Relaxed structures: Pb2ZrTiO6

In Pb2ZrTiO6, every Pb atom was replaced by Ge, Sr or Ba. Each began in the structure of Pb2ZrTiO6, and the atoms and the lattice relaxed within its symmetry.

Ba2ZrTiO6 (I4mm), held on the lattice of Pb2ZrTiO6, relaxed in PBE (VASP) (doubtful):
{"group": "I4mm", "cell": {"a": 5.701, "c": 8.659}, "sites": [["Ba", "4b", 0, 0.5, 0.0307], ["O", "2a", 0, 0, 0.0037], ["O", "2a", 0, 0, 0.5116], ["O", "8c", 0.2418, 0.2418, 0.7614], ["Ti", "2a", 0, 0, 0.7864], ["Zr", "2a", 0, 0, 0.2816]]}
